Relaxed structures: Hf4InPC2

In Hf4InPC2, every In atom was replaced by Al or Ga. Each began in the structure of Hf4InPC2, and the atoms and the lattice relaxed within its symmetry.

Hf4InPC2 (P-6m2), relaxed in r2SCAN (our DFT code):
{"group": "P-6m2", "cell": {"a": 3.367, "c": 13.372}, "sites": [["C", "2h", "1/3", "2/3", 0.2725], ["Hf", "2g", 0, 0, 0.1833], ["Hf", "2i", "2/3", "1/3", 0.3683], ["In", "1e", "2/3", "1/3", 0], ["P", "1b", 0, 0, 0.5]]}

Hf4InPC2 (P-6m2), relaxed in PBEsol (our DFT code):
{"group": "P-6m2", "cell": {"a": 3.331, "c": 13.353}, "sites": [["C", "2h", "1/3", "2/3", 0.2719], ["Hf", "2g", 0, 0, 0.1828], ["Hf", "2i", "2/3", "1/3", 0.3671], ["In", "1e", "2/3", "1/3", 0], ["P", "1b", 0, 0, 0.5]]}

Hf4InPC2 (P-6m2), relaxed in AM05 (VASP):
{"group": "P-6m2", "cell": {"a": 3.323, "c": 13.356}, "sites": [["C", "2h", "1/3", "2/3", 0.2721], ["Hf", "2g", 0, 0, 0.1833], ["Hf", "2i", "2/3", "1/3", 0.3671], ["In", "1e", "2/3", "1/3", 0], ["P", "1b", 0, 0, 0.5]]}

Hf4InPC2 (P-6m2), relaxed in r2SCAN+SOC (our DFT code):
{"group": "P-6m2", "cell": {"a": 3.364, "c": 13.364}, "sites": [["C", "2h", "1/3", "2/3", 0.2724], ["Hf", "2g", 0, 0, 0.1832], ["Hf", "2i", "2/3", "1/3", 0.3682], ["In", "1e", "2/3", "1/3", 0], ["P", "1b", 0, 0, 0.5]]}

Hf4InPC2 (P-6m2), relaxed in TM (VASP):
{"group": "P-6m2", "cell": {"a": 3.332, "c": 13.379}, "sites": [["C", "2h", "1/3", "2/3", 0.2722], ["Hf", "2g", 0, 0, 0.1829], ["Hf", "2i", "2/3", "1/3", 0.3671], ["In", "1e", "2/3", "1/3", 0], ["P", "1b", 0, 0, 0.5]]}

Hf4InPC2 (P-6m2), relaxed in HSE06 (our DFT code):
{"group": "P-6m2", "cell": {"a": 3.366, "c": 13.39}, "sites": [["C", "2h", "1/3", "2/3", 0.2727], ["Hf", "2g", 0, 0, 0.1835], ["Hf", "2i", "2/3", "1/3", 0.3683], ["In", "1e", "2/3", "1/3", 0], ["P", "1b", 0, 0, 0.5]]}

Hf4AlPC2 (P-6m2), relaxed in PBEsol (our DFT code):
{"group": "P-6m2", "cell": {"a": 3.309, "c": 13.124}, "sites": [["Al", "1e", "2/3", "1/3", 0], ["C", "2h", "1/3", "2/3", 0.2676], ["Hf", "2g", 0, 0, 0.1745], ["Hf", "2i", "2/3", "1/3", 0.3642], ["P", "1b", 0, 0, 0.5]]}

Hf4AlPC2 (P-6m2), relaxed in AM05 (VASP):
{"group": "P-6m2", "cell": {"a": 3.3, "c": 13.142}, "sites": [["Al", "1e", "2/3", "1/3", 0], ["C", "2h", "1/3", "2/3", 0.2679], ["Hf", "2g", 0, 0, 0.1752], ["Hf", "2i", "2/3", "1/3", 0.3641], ["P", "1b", 0, 0, 0.5]]}

Hf4AlPC2 (P-6m2), relaxed in r2SCAN+SOC (our DFT code):
{"group": "P-6m2", "cell": {"a": 3.34, "c": 13.124}, "sites": [["Al", "1e", "2/3", "1/3", 0], ["C", "2h", "1/3", "2/3", 0.2681], ["Hf", "2g", 0, 0, 0.1742], ["Hf", "2i", "2/3", "1/3", 0.3649], ["P", "1b", 0, 0, 0.5]]}

Hf4AlPC2 (P-6m2), relaxed in TM (VASP):
{"group": "P-6m2", "cell": {"a": 3.311, "c": 13.133}, "sites": [["Al", "1e", "2/3", "1/3", 0], ["C", "2h", "1/3", "2/3", 0.2677], ["Hf", "2g", 0, 0, 0.1742], ["Hf", "2i", "2/3", "1/3", 0.3641], ["P", "1b", 0, 0, 0.5]]}

Hf4AlPC2 (P-6m2), relaxed in HSE06 (our DFT code):
{"group": "P-6m2", "cell": {"a": 3.345, "c": 13.127}, "sites": [["Al", "1e", "2/3", "1/3", 0], ["C", "2h", "1/3", "2/3", 0.2682], ["Hf", "2g", 0, 0, 0.1743], ["Hf", "2i", "2/3", "1/3", 0.3651], ["P", "1b", 0, 0, 0.5]]}

Hf4GaPC2 (P-6m2), relaxed in PBEsol (our DFT code):
{"group": "P-6m2", "cell": {"a": 3.316, "c": 12.908}, "sites": [["C", "2h", "1/3", "2/3", 0.2639], ["Ga", "1e", "2/3", "1/3", 0], ["Hf", "2g", 0, 0, 0.1696], ["Hf", "2i", "2/3", "1/3", 0.3624], ["P", "1b", 0, 0, 0.5]]}

Hf4GaPC2 (P-6m2), relaxed in AM05 (VASP):
{"group": "P-6m2", "cell": {"a": 3.308, "c": 12.914}, "sites": [["C", "2h", "1/3", "2/3", 0.2642], ["Ga", "1e", "2/3", "1/3", 0], ["Hf", "2g", 0, 0, 0.1701], ["Hf", "2i", "2/3", "1/3", 0.3623], ["P", "1b", 0, 0, 0.5]]}

Hf4GaPC2 (P-6m2), relaxed in r2SCAN+SOC (our DFT code):
{"group": "P-6m2", "cell": {"a": 3.351, "c": 12.889}, "sites": [["C", "2h", "1/3", "2/3", 0.2641], ["Ga", "1e", "2/3", "1/3", 0], ["Hf", "2g", 0, 0, 0.1693], ["Hf", "2i", "2/3", "1/3", 0.3632], ["P", "1b", 0, 0, 0.5]]}

Hf4GaPC2 (P-6m2), relaxed in TM (VASP):
{"group": "P-6m2", "cell": {"a": 3.317, "c": 12.923}, "sites": [["C", "2h", "1/3", "2/3", 0.264], ["Ga", "1e", "2/3", "1/3", 0], ["Hf", "2g", 0, 0, 0.1694], ["Hf", "2i", "2/3", "1/3", 0.3622], ["P", "1b", 0, 0, 0.5]]}

Hf4GaPC2 (P-6m2), relaxed in HSE06 (our DFT code):
{"group": "P-6m2", "cell": {"a": 3.354, "c": 12.927}, "sites": [["C", "2h", "1/3", "2/3", 0.2647], ["Ga", "1e", "2/3", "1/3", 0], ["Hf", "2g", 0, 0, 0.17], ["Hf", "2i", "2/3", "1/3", 0.3637], ["P", "1b", 0, 0, 0.5]]}

Hf4AlPC2 (P-6m2), held on the lattice of Hf4InPC2, relaxed in r2SCAN (our DFT code):
{"group": "P-6m2", "cell": {"a": 3.367, "c": 13.371}, "sites": [["Al", "1e", "2/3", "1/3", 0], ["C", "2h", "1/3", "2/3", 0.2696], ["Hf", "2g", 0, 0, 0.1771], ["Hf", "2i", "2/3", "1/3", 0.3656], ["P", "1b", 0, 0, 0.5]]}

Hf4AlPC2 (P-6m2), held on the lattice of Hf4InPC2, relaxed in PBEsol (our DFT code):
{"group": "P-6m2", "cell": {"a": 3.331, "c": 13.352}, "sites": [["Al", "1e", "2/3", "1/3", 0], ["C", "2h", "1/3", "2/3", 0.269], ["Hf", "2g", 0, 0, 0.1772], ["Hf", "2i", "2/3", "1/3", 0.3648], ["P", "1b", 0, 0, 0.5]]}

Hf4AlPC2 (P-6m2), held on the lattice of Hf4InPC2, relaxed in AM05 (VASP):
{"group": "P-6m2", "cell": {"a": 3.323, "c": 13.354}, "sites": [["Al", "1e", "2/3", "1/3", 0], ["C", "2h", "1/3", "2/3", 0.2693], ["Hf", "2g", 0, 0, 0.1777], ["Hf", "2i", "2/3", "1/3", 0.3647], ["P", "1b", 0, 0, 0.5]]}

Hf4AlPC2 (P-6m2), held on the lattice of Hf4InPC2, relaxed in r2SCAN+SOC (our DFT code):
{"group": "P-6m2", "cell": {"a": 3.364, "c": 13.363}, "sites": [["Al", "1e", "2/3", "1/3", 0], ["C", "2h", "1/3", "2/3", 0.2696], ["Hf", "2g", 0, 0, 0.1771], ["Hf", "2i", "2/3", "1/3", 0.3655], ["P", "1b", 0, 0, 0.5]]}

Hf4AlPC2 (P-6m2), held on the lattice of Hf4InPC2, relaxed in TM (VASP):
{"group": "P-6m2", "cell": {"a": 3.332, "c": 13.38}, "sites": [["Al", "1e", "2/3", "1/3", 0], ["C", "2h", "1/3", "2/3", 0.2691], ["Hf", "2g", 0, 0, 0.1769], ["Hf", "2i", "2/3", "1/3", 0.3647], ["P", "1b", 0, 0, 0.5]]}

Hf4AlPC2 (P-6m2), held on the lattice of Hf4InPC2, relaxed in HSE06 (our DFT code):
{"group": "P-6m2", "cell": {"a": 3.366, "c": 13.392}, "sites": [["Al", "1e", "2/3", "1/3", 0], ["C", "2h", "1/3", "2/3", 0.2698], ["Hf", "2g", 0, 0, 0.1773], ["Hf", "2i", "2/3", "1/3", 0.3658], ["P", "1b", 0, 0, 0.5]]}
